Tetragonal Cd4Mn7CoO16 from first principles

The starting structure is that of Mn11ZnO16 (C222), with Zn replaced by Co, and the Mn on one of its sites replaced by Cd.

Method
VASP relaxed the atoms and the lattice in PBE+U, with PBE PAW potentials (O, Mn_pv, Co, Cd), a 520 eV cutoff, Gaussian smearing of 0.05 eV, U = 3.9 eV on Mn d, U = 3.32 eV on Co d and 4×4×3 k-points along the computed cell's own vectors. r2SCAN was run once at that geometry, with no U, from the same starting spins. The spins are collinear and spin–orbit coupling is left out, so no moment has an orbital part. An atom's moment is the part within a sphere round it, so the atoms' moments needn't add up to the cell's. In a test, such moments on V to Ni lay typically 0.2 to 0.4 μB from measured ordered moments. In a test, a search of spin orders like the one below ended with antiparallel spins for three in four known antiferromagnets, and with parallel ones for seven in eight ferromagnets.

Computing times, on virtual CPUs of a shared Intel Xeon server
Method | k-points | Work | Runs | Total CPU time
PBE+U (VASP) | 4×4×3 | 1 cell of 28 atoms, relaxed | 14 | 15 h
r2SCAN (VASP) | 4×4×3 | 1 cell of 28 atoms, fixed geometry | 1 | 90 min
A total includes any relaxation, mostly from another method's geometry, and further runs for band edges, spin states, other properties or references, whose cells and meshes can differ.

In a metal, r2SCAN tends to overstate moments. The PBE+U formation energy is against the pure elements, each relaxed by the same method but with no U on Mn or Co. It includes the fitted corrections of Wang et al. (2021) that the Materials Project uses: −0.687 eV for each O, −1.668 eV for each Mn and −1.638 eV for each Co. In a test on known compounds, such values lay typically 0.05 eV per atom from measured enthalpies, and over 0.18 in one case of ten. It doesn't show whether the crystal is stable against other compounds.

Structure
The crystal is tetragonal (P-4m2). Its 28-atom cell in extended XYZ format, in Å:
28
Lattice="4.5483 -4.5483 0 4.5483 4.5483 0 0 0 8.2821" pbc="T T T"
O 3.186 -1.362 4.85
O 5.665 -1.117 6.958
O 5.91 1.362 4.85
O 3.428 -3.428 7.038
O 1.12 -1.12 7.038
O 3.432 -1.117 1.324
O 3.432 1.117 6.958
O 1.12 1.12 1.244
O 5.665 1.117 1.324
O 3.186 1.362 3.432
O 3.428 3.428 1.244
O 0.945 -0.945 3.186
O 0.945 0.945 5.096
O 3.603 -3.603 3.186
O 5.91 -1.362 3.432
O 3.603 3.603 5.096
Mn 3.417 -3.417 5.134
Mn 1.131 -1.131 5.134
Mn 2.274 2.274 5.94
Mn 2.274 -2.274 2.343
Mn 1.131 1.131 3.148
Mn 3.417 3.417 3.148
Mn 4.548 0 4.141
Co 0 0 0
Cd 3.397 -1.151 7.273
Cd 5.699 1.151 7.273
Cd 5.699 -1.151 1.009
Cd 3.397 1.151 1.009

Spin moments in μB, in the same order of atoms:
PBE+U: −0.12 −0.09 −0.12 −0.02 −0.02 −0.09 −0.09 −0.02 −0.09 −0.12 −0.02 −0.15 −0.15 −0.15 −0.12 −0.15 3.79 3.79 4.18 4.18 3.79 3.79 4.36 2.68 0.01 0.01 0.01 0.01
r2SCAN: −0.03 −0.01 −0.03 0.06 0.06 −0.01 −0.01 0.06 −0.01 −0.03 0.06 −0.07 −0.07 −0.07 −0.03 −0.07 3.56 3.56 3.95 3.95 3.56 3.56 4.22 2.64 0.02 0.02 0.02 0.02

Results
Property | Method and value
Net spin moment of the 28-atom cell | PBE+U gives 30.00 μB, r2SCAN gives 30.01 μB
Formation energy | PBE+U gives −1.653 eV/atom
Volume | PBE+U gives 12.24 Å³ per atom

In PBE+U the state given has parallel spins, and no gap or one of under 0.1 eV. Its spins started with sizes of 5 μB on Mn and 4 μB on Co. The crystal was first relaxed from a start with parallel spins, and two other patterns of signs were then tried at that geometry. The first state is the one given. The nearest other had antiparallel spins that don't cancel, with a net moment of 0.73 μB for this cell, and lay 75 meV per atom of Co or Mn above it. An order that wasn't tried may lie lower. The relaxation kept the symmetry of the atoms and their starting spins. Any distortions of under 0.02 Å were then averaged out. The crystal started in the space group C222 and ended in P-4m2.